Relaxed structures: MgAu8Ga2

One point defect at a time was put into MgAu8Ga2: Mg-on-Ga antisite; Au vacancy (site 1 of 4); Ga-on-Au antisite (site 4 of 4). The perfect cell has 33 atoms. Its lattice was held, and the atoms relaxed.

A neutral Mg-on-Ga antisite in MgAu8Ga2 (P-1), 33-atom cell, relaxed in r2SCAN:
33
Lattice="2.2965 4.0077 -6.2226 -7.6215 -2.0039 0.0158 -2.2965 8.0154 6.2226" pbc="T T T"
Au -3.548 4.072 -4.896
Mg -1.823 2.008 -4.053
Au -4.758 2.002 -3.378
Au -4.923 6.012 -3.334
Au -0.366 4.027 -2.853
Ga -3.59 4.012 -2.116
Ga -3.692 8.017 -2.059
Au -6.439 0.027 -1.612
Au -6.435 4.045 -1.588
Au -6.451 7.96 -1.581
Au -1.831 6.012 -1.407
Au -1.738 1.996 -1.308
Au -4.794 2.045 -0.46
Au -4.825 10.018 -0.468
Au -4.768 5.97 -0.406
Mg -7.619 2.04 0.018
Mg -0.038 8.003 0
Mg -7.62 9.994 0.023
Au -2.816 3.993 0.445
Au -2.893 -0.019 0.453
Au -2.871 8.048 0.463
Au -5.845 7.953 1.344
Au -5.762 3.996 1.468
Au -1.152 1.968 1.618
Au -1.189 6.013 1.592
Au -1.222 10.046 1.636
Ga -3.926 1.967 2.068
Ga -3.934 6.055 2.108
Au -7.234 6.008 2.851
Au -2.754 4.003 3.359
Au -2.672 8.011 3.385
Ga -5.919 8.004 4.116
Au -4.12 6.02 4.842

A neutral Au vacancy (site 1 of 4) in MgAu8Ga2 (P-1), 33-atom cell, relaxed in r2SCAN:
32
Lattice="2.2965 4.0077 -6.2226 -7.6215 -2.0039 0.0158 -2.2965 8.0154 6.2226" pbc="T T T"
Mg -5.344 1.968 -6.121
Au -3.577 3.87 -4.746
Ga -1.727 2.001 -4.098
Au -4.855 5.978 -3.332
Au -0.285 4.025 -2.906
Ga -3.689 3.883 -2.145
Ga -3.722 7.995 -2.048
Au -6.383 4.014 -1.637
Au -6.465 0.009 -1.522
Au -1.817 2.029 -1.462
Au -1.831 6.01 -1.51
Au -6.479 8.013 -1.507
Au -4.77 2.015 -0.505
Au -4.849 6.027 -0.354
Au -4.795 10.002 -0.399
Mg -7.591 2.043 -0.002
Mg -0.024 8.019 0.021
Au -2.807 -0.011 0.406
Au -2.798 4.067 0.371
Au -2.817 7.981 0.423
Au -5.769 3.973 1.441
Au -5.927 8.168 1.541
Au -1.127 2.009 1.565
Au -1.132 6.005 1.621
Au -1.217 10.019 1.685
Ga -3.87 2.001 2.02
Ga -3.906 6.011 2.082
Au -7.188 6.021 2.894
Au -2.65 4.009 3.351
Au -2.677 8.006 3.377
Ga -6.084 8.146 4.128
Au -4.18 6.005 4.761

A neutral Ga-on-Au antisite (site 4 of 4) in MgAu8Ga2 (P-1), 33-atom cell, relaxed in r2SCAN:
33
Lattice="2.2965 4.0077 -6.2226 -7.6215 -2.0039 0.0158 -2.2965 8.0154 6.2226" pbc="T T T"
Au -0.447 3.808 -5.723
Au -3.536 4.119 -4.745
Ga -1.549 5.88 -4.106
Ga -2.107 1.961 -3.894
Au -5.028 6.086 -3.307
Au -4.778 2.016 -3.246
Au -0.217 3.872 -2.902
Ga -3.67 4.16 -2.057
Ga -3.524 7.921 -2.116
Au -6.363 3.992 -1.62
Au -6.348 -0.057 -1.507
Au -1.709 5.935 -1.459
Au -1.753 2.001 -1.282
Au -4.82 6.129 -0.36
Au -4.724 2 -0.328
Mg -0.009 7.971 -0.159
Au -4.837 9.947 -0.218
Mg -7.581 2.015 0.005
Au -2.838 4.041 0.404
Au -2.733 8.143 0.363
Au -6.336 7.971 1.205
Au -5.837 4.036 1.38
Au -1.136 6.076 1.499
Au -1.14 1.984 1.561
Ga -1.303 9.953 1.816
Ga -3.852 6.092 2.005
Au -7.101 5.972 3.006
Au -2.697 8.137 3.231
Au -2.732 3.997 3.266
Ga -5.961 7.999 4.251
Au -8.776 4.072 4.515
Au -4.158 6.071 4.628
Mg -2.342 8.031 6.145
